Relaxed structures: Nb2MnCoSb2

A uniaxial stress strained Nb2MnCoSb2 along [11-20]. Positive strain is tensile. Indices refer to the conventional cell of the ordered crystal (R3m). On the cubic axes of the simpler crystal in which Mn and Co aren't told apart, [11-20] is of the type <110>. The atoms and the rest of the lattice relaxed, so that the only stress is the imposed one.

Nb2MnCoSb2 (R3m), -3% uniaxial strain along [11-20], relaxed in PBE (VASP):
{"group": "Cm", "cell": {"a": 7.414, "b": 4.114, "c": 7.341, "beta": 109.28}, "sites": [["Co", "2a", 0.3744, 0, 0.1201], ["Mn", "2a", 0.3796, 0.5, 0.6308], ["Nb", "2a", 0.0007, 0.5, 0.5033], ["Nb", "2a", 0.4991, 0.5, 0.9945], ["Sb", "2a", 0.247, 0, 0.7471], ["Sb", "2a", 0.2491, 0.5, 0.2542]]}

Nb2MnCoSb2 (R3m), -1.5% uniaxial strain along [11-20], relaxed in PBE (VASP):
{"group": "Cm", "cell": {"a": 7.379, "b": 4.177, "c": 7.31, "beta": 109.45}, "sites": [["Co", "2a", 0.3741, 0, 0.1206], ["Mn", "2a", 0.3785, 0.5, 0.6314], ["Nb", "2a", 0.001, 0.5, 0.5038], ["Nb", "2a", 0.4986, 0.5, 0.9946], ["Sb", "2a", 0.2478, 0, 0.7461], ["Sb", "2a", 0.25, 0.5, 0.2534]]}

Nb2MnCoSb2 (R3m), +1.5% uniaxial strain along [11-20], relaxed in PBE (VASP):
{"group": "Cm", "cell": {"a": 7.316, "b": 4.305, "c": 7.257, "beta": 109.85}, "sites": [["Co", "2a", 0.3733, 0, 0.1218], ["Mn", "2a", 0.3762, 0.5, 0.6326], ["Nb", "2a", 0.0018, 0.5, 0.5044], ["Nb", "2a", 0.4979, 0.5, 0.9948], ["Sb", "2a", 0.2491, 0, 0.7445], ["Sb", "2a", 0.2517, 0.5, 0.252]]}

Nb2MnCoSb2 (R3m), +3% uniaxial strain along [11-20], relaxed in PBE (VASP):
{"group": "Cm", "cell": {"a": 7.288, "b": 4.368, "c": 7.235, "beta": 110.06}, "sites": [["Co", "2a", 0.3729, 0, 0.1223], ["Mn", "2a", 0.3751, 0.5, 0.6332], ["Nb", "2a", 0.0023, 0.5, 0.5045], ["Nb", "2a", 0.4977, 0.5, 0.9948], ["Sb", "2a", 0.2497, 0, 0.7438], ["Sb", "2a", 0.2524, 0.5, 0.2514]]}

Nb2MnCoSb2 (R3m), +3% uniaxial strain along [11-20], other dimensions held, relaxed in PBE (VASP):
{"group": "Cm", "cell": {"a": 7.346, "b": 4.368, "c": 7.282, "beta": 109.65}, "sites": [["Co", "2a", 0.1269, 0.5, 0.8781], ["Mn", "2a", 0.1242, 0, 0.3667], ["Nb", "2a", 0.0024, 0, 0.0058], ["Nb", "2a", 0.4976, 0, 0.4953], ["Sb", "2a", 0.2481, 0, 0.7482], ["Sb", "2a", 0.2508, 0.5, 0.2559]]}
